Crystal record: MgGeZn2O4 (P-42m)

This crystal was built from MgCdZn2O4 (P-42m; itself made from ZnO by substitution) by replacing Cd by Ge.

The geometry is from PBE (GPAW, 800 eV cutoff) under symmetry constraints. Values from the machine-learned potential SevenNet-0 follow a separate relaxation.

Computing times, on virtual CPUs of a shared server
Method | k-points | One run
PBE (GPAW) | 8×8×8 | 2.6 min on 4 CPUs
SevenNet-0 | n/a | under 1 s on 1 CPU
One run is the wall time to compute the 8-atom cell from scratch, at fixed geometry with those k-points, plus any analysis of its bands, orbitals and charges, which differs between methods.

A machine-learned potential finds that this structure, once disturbed, distorts and gains at least 29 meV per atom.

Band gap (eV): PBE gives 1.11
Formation energy (eV/atom): PBE gives −1.502, SevenNet-0 gives −1.525
Volume per atom (Å³): PBE gives 13.26, SevenNet-0 gives 13.49
Harmonic-mean hole mass (m_e): PBE gives 1.77

In PBE the gap is indirect; the valence edge is mainly O p and Ge s.

At 0 K, SevenNet-0 finds it unstable against strain.

{"space_group": "P-42m (No. 111)", "abc_angstrom": [4.754, 4.754, 4.694], "angles": [90, 90, 90], "sites": [["O", "4n", 0.2377, 0.2377, 0.7402], ["Mg", "1a", 0, 0, 0], ["Zn", "2f", 0, 0.5, 0.5], ["Ge", "1d", 0.5, 0.5, 0]]}

Mg has 4 O at 2.01 Å; Zn has 4 O at 2.03 Å; Ge has 4 O at 2.14 Å.